Relaxed structures: TiCo2Sn

In TiCo2Sn, one Sn atom in 8 was replaced by Al, Zn or In. All runs used one cell of 32 atoms, in which the atoms and the lattice relaxed.

TiCo2Sn (Fm-3m), spin-polarized, relaxed in r2SCAN (VASP):
{"group": "Fm-3m", "cell": {"a": 6.06}, "sites": [["Co", "8c", 0.25, 0.25, 0.25], ["Sn", "4a", 0, 0, 0], ["Ti", "4b", 0, 0, 0.5]]}

Al substituting for Sn in TiCo2Sn (Fm-3m), 1 in 8, spin-polarized, relaxed in r2SCAN (VASP):
{"group": "Fm-3m", "cell": {"a": 12.06}, "sites": [["Al", "4a", 0, 0, 0], ["Co", "32f", 0.1216, 0.1216, 0.1216], ["Co", "32f", 0.1252, 0.1252, 0.3748], ["Sn", "4b", 0, 0, 0.5], ["Sn", "24d", 0, 0.25, 0.25], ["Ti", "8c", 0.25, 0.25, 0.25], ["Ti", "24e", 0, 0, 0.2472]]}

Al substituting for Sn in TiCo2Sn (Fm-3m), 1 in 8, spin-polarized, relaxed in PBEsol (VASP):
{"group": "Fm-3m", "cell": {"a": 11.951}, "sites": [["Al", "4a", 0, 0, 0], ["Co", "32f", 0.1214, 0.1214, 0.1214], ["Co", "32f", 0.1253, 0.1253, 0.3747], ["Sn", "4b", 0, 0, 0.5], ["Sn", "24d", 0, 0.25, 0.25], ["Ti", "8c", 0.25, 0.25, 0.25], ["Ti", "24e", 0, 0, 0.2472]]}

Zn substituting for Sn in TiCo2Sn (Fm-3m), 1 in 8, spin-polarized, relaxed in r2SCAN (VASP):
{"group": "Fm-3m", "cell": {"a": 12.055}, "sites": [["Co", "32f", 0.1229, 0.1229, 0.1229], ["Co", "32f", 0.1249, 0.1249, 0.3751], ["Sn", "4b", 0, 0, 0.5], ["Sn", "24d", 0, 0.25, 0.25], ["Ti", "8c", 0.25, 0.25, 0.25], ["Ti", "24e", 0, 0, 0.2458], ["Zn", "4a", 0, 0, 0]]}

Zn substituting for Sn in TiCo2Sn (Fm-3m), 1 in 8, spin-polarized, relaxed in PBEsol (VASP):
{"group": "Fm-3m", "cell": {"a": 11.942}, "sites": [["Co", "32f", 0.1226, 0.1226, 0.1226], ["Co", "32f", 0.125, 0.125, 0.375], ["Sn", "4b", 0, 0, 0.5], ["Sn", "24d", 0, 0.25, 0.25], ["Ti", "8c", 0.25, 0.25, 0.25], ["Ti", "24e", 0, 0, 0.2456], ["Zn", "4a", 0, 0, 0]]}

In substituting for Sn in TiCo2Sn (Fm-3m), 1 in 8, spin-polarized, relaxed in r2SCAN (VASP):
{"group": "Fm-3m", "cell": {"a": 12.117}, "sites": [["Co", "32f", 0.1249, 0.1249, 0.3751], ["Co", "32f", 0.1258, 0.1258, 0.1258], ["In", "4a", 0, 0, 0], ["Sn", "4b", 0, 0, 0.5], ["Sn", "24d", 0, 0.25, 0.25], ["Ti", "8c", 0.25, 0.25, 0.25], ["Ti", "24e", 0, 0, 0.2491]]}

In substituting for Sn in TiCo2Sn (Fm-3m), 1 in 8, spin-polarized, relaxed in PBEsol (VASP):
{"group": "Fm-3m", "cell": {"a": 12.002}, "sites": [["Co", "32f", 0.1248, 0.1248, 0.3752], ["Co", "32f", 0.1258, 0.1258, 0.1258], ["In", "4a", 0, 0, 0], ["Sn", "4b", 0, 0, 0.5], ["Sn", "24d", 0, 0.25, 0.25], ["Ti", "8c", 0.25, 0.25, 0.25], ["Ti", "24e", 0, 0, 0.2491]]}
